Relaxed structures: In3AlAs4

In In3AlAs4, every As atom was replaced by N, P or Sb. Each began in the structure of In3AlAs4, and the atoms and the lattice relaxed within its symmetry.

In3AlAs4 (Pmm2), relaxed in PBEsol (VASP):
{"group": "Pmm2", "cell": {"a": 4.233, "b": 8.47, "c": 5.967}, "sites": [["Al", "1d", 0.5, 0.5, 0.2515], ["As", "1a", 0, 0, 0.9908], ["As", "1b", 0, 0.5, 0.029], ["As", "2h", 0.5, 0.2622, 0.4896], ["In", "1c", 0.5, 0, 0.2492], ["In", "2g", 0, 0.2588, 0.7501]]}

In3AlAs4 (Pmm2), relaxed in r2SCAN+D3(BJ) (GPAW):
{"group": "Pmm2", "cell": {"a": 4.217, "b": 8.443, "c": 5.956}, "sites": [["Al", "1d", 0.5, 0.5, 0.2514], ["As", "1a", 0, 0, 0.9909], ["As", "1b", 0, 0.5, 0.0291], ["As", "2h", 0.5, 0.2626, 0.4893], ["In", "1c", 0.5, 0, 0.2496], ["In", "2g", 0, 0.2587, 0.7502]]}

In3AlN4 (Pmm2), relaxed in PBEsol (VASP):
{"group": "Pmm2", "cell": {"a": 3.4, "b": 6.863, "c": 4.826}, "sites": [["Al", "1d", 0.5, 0.5, 0.253], ["In", "1c", 0.5, 0, 0.2526], ["In", "2g", 0, 0.2631, 0.7508], ["N", "1a", 0, 0, 0.9848], ["N", "1b", 0, 0.5, 0.0504], ["N", "2h", 0.5, 0.273, 0.4788]]}

In3AlP4 (Pmm2), relaxed in PBEsol (VASP):
{"group": "Pmm2", "cell": {"a": 4.082, "b": 8.169, "c": 5.761}, "sites": [["Al", "1d", 0.5, 0.5, 0.2514], ["In", "1c", 0.5, 0, 0.2495], ["In", "2g", 0, 0.2589, 0.7501], ["P", "1a", 0, 0, 0.9908], ["P", "1b", 0, 0.5, 0.03], ["P", "2h", 0.5, 0.2629, 0.489]]}

In3AlSb4 (Pmm2), relaxed in PBEsol (VASP):
{"group": "Pmm2", "cell": {"a": 4.551, "b": 9.101, "c": 6.407}, "sites": [["Al", "1d", 0.5, 0.5, 0.2509], ["In", "1c", 0.5, 0, 0.2494], ["In", "2g", 0, 0.257, 0.7501], ["Sb", "1a", 0, 0, 0.9926], ["Sb", "1b", 0, 0.5, 0.0231], ["Sb", "2h", 0.5, 0.2598, 0.4919]]}

In3AlSb4 (Pmm2), relaxed in r2SCAN+D3(BJ) (GPAW):
{"group": "Pmm2", "cell": {"a": 4.537, "b": 9.077, "c": 6.402}, "sites": [["Al", "1d", 0.5, 0.5, 0.2508], ["In", "1c", 0.5, 0, 0.2497], ["In", "2g", 0, 0.2573, 0.7501], ["Sb", "1a", 0, 0, 0.9924], ["Sb", "1b", 0, 0.5, 0.0237], ["Sb", "2h", 0.5, 0.2603, 0.4916]]}

In3AlP4 (Pmm2), held on the lattice of In3AlAs4, relaxed in PBEsol (VASP):
{"group": "Pmm2", "cell": {"a": 4.233, "b": 8.47, "c": 5.967}, "sites": [["Al", "1d", 0.5, 0.5, 0.2538], ["In", "1c", 0.5, 0, 0.2471], ["In", "2g", 0, 0.2586, 0.7501], ["P", "1a", 0, 0, 0.991], ["P", "1b", 0, 0.5, 0.0288], ["P", "2h", 0.5, 0.2626, 0.4896]]}
